Crystal record: Ti2Ru2AsP (P-6)

This crystal was built from Hf2Ru2AsP (P-6; itself made from HfRuAs by substitution) by replacing Hf by Ti.

The geometry is from LDA (Quantum ESPRESSO, 45 Ry cutoff) under symmetry constraints. Single-point runs followed with r2SCAN+rVV10 (VASP). Values from the machine-learned potential MACE-MPA-0 follow a separate relaxation.

Computing times, on virtual CPUs of a shared server
Method | k-points | One run
LDA (Quantum ESPRESSO) | 5×5×4 | 2.9 min on 8 CPUs
r2SCAN+rVV10 (VASP) | 5×5×4 | not given
MACE-MPA-0 | n/a | under 1 s on 1 CPU
One run is the wall time to compute the 18-atom cell from scratch, at fixed geometry with those k-points, plus any analysis of its bands, orbitals and charges, which differs between methods.

The density of states is a broadened average over interpolated bands, and can be 20% or more from the value at the Fermi level itself. The formation energy's elemental references include orthorhombic P.

The crystal is hexagonal (P-6). Its primitive cell in extended XYZ format, in Å:
18
Lattice="-3.1061 -5.38 0 6.2123 0 0 0 0 7.4512" pbc="T T T"
P 0 -3.587 0
P 3.106 -1.793 0
P 3.106 -1.793 3.726
As 0 0 1.86
As 0 -3.587 3.726
As 0 0 5.592
Ru 2.309 -3.994 0
Ru 5.411 -1.383 0
Ru 1.599 -0.002 0
Ru 2.375 -3.981 3.726
Ru 5.367 -1.333 3.726
Ru 1.577 -0.066 3.726
Ti 1.356 -2.254 1.837
Ti 4.38 -3.079 1.837
Ti 3.582 -0.047 1.837
Ti 1.356 -2.254 5.614
Ti 4.38 -3.079 5.614
Ti 3.582 -0.047 5.614

Method | Formation energy (eV/atom) | Volume per atom (Å³) | Bulk modulus (GPa) | Density of states within 0.4 eV of E_F (states/eV per atom)
LDA | −0.907 | 13.84 | n/a | 0.67
MACE-MPA-0 | −0.868 | 14.47 | 205 | n/a
r2SCAN+rVV10 | n/a | n/a | n/a | 0.58

It has no band gap in LDA, and the states at the Fermi level are mainly Ti d and Ru d.

At 0 K, MACE-MPA-0 finds no imaginary vibration in a supercell of 72 atoms.